Relaxed structures: Ni3Cu4

A uniaxial stress strained Ni3Cu4 along [010]. Positive strain is tensile. Indices refer to the conventional cell of the ordered crystal (C2/m). On the cubic axes of the simpler crystal in which Ni and Cu aren't told apart, [010] is of the type <110>. The atoms and the rest of the lattice relaxed, so that the only stress is the imposed one.

Ni3Cu4 (C2/m), +0.5% uniaxial strain along [010], spin-polarized, relaxed in PBEsol (GPAW):
{"group": "C2/m", "cell": {"a": 8.25, "b": 2.501, "c": 7.463, "beta": 95.56}, "sites": [["Cu", "4i", 0.0694, 0.5, 0.7863], ["Cu", "4i", 0.2137, 0.5, 0.3559], ["Ni", "2c", 0, 0, 0.5], ["Ni", "4i", 0.1444, 0, 0.0673]]}

Ni3Cu4 (C2/m), +1% uniaxial strain along [010], spin-polarized, relaxed in PBEsol (GPAW):
{"group": "C2/m", "cell": {"a": 8.247, "b": 2.513, "c": 7.438, "beta": 95.39}, "sites": [["Cu", "4i", 0.0694, 0.5, 0.7863], ["Cu", "4i", 0.2137, 0.5, 0.3559], ["Ni", "2c", 0, 0, 0.5], ["Ni", "4i", 0.1444, 0, 0.0674]]}

Ni3Cu4 (C2/m), +1.5% uniaxial strain along [010], spin-polarized, relaxed in PBEsol (GPAW):
{"group": "C2/m", "cell": {"a": 8.245, "b": 2.525, "c": 7.414, "beta": 95.22}, "sites": [["Cu", "4i", 0.0694, 0.5, 0.7863], ["Cu", "4i", 0.2137, 0.5, 0.3559], ["Ni", "2c", 0, 0, 0.5], ["Ni", "4i", 0.1443, 0, 0.0674]]}

Ni3Cu4 (C2/m), +1.5% uniaxial strain along [010], other dimensions held, spin-polarized, relaxed in PBEsol (GPAW):
{"group": "C2/m", "cell": {"a": 8.252, "b": 2.525, "c": 7.488, "beta": 95.73}, "sites": [["Cu", "4i", 0.0694, 0.5, 0.7863], ["Cu", "4i", 0.2137, 0.5, 0.3559], ["Ni", "2c", 0, 0, 0.5], ["Ni", "4i", 0.1443, 0, 0.0672]]}
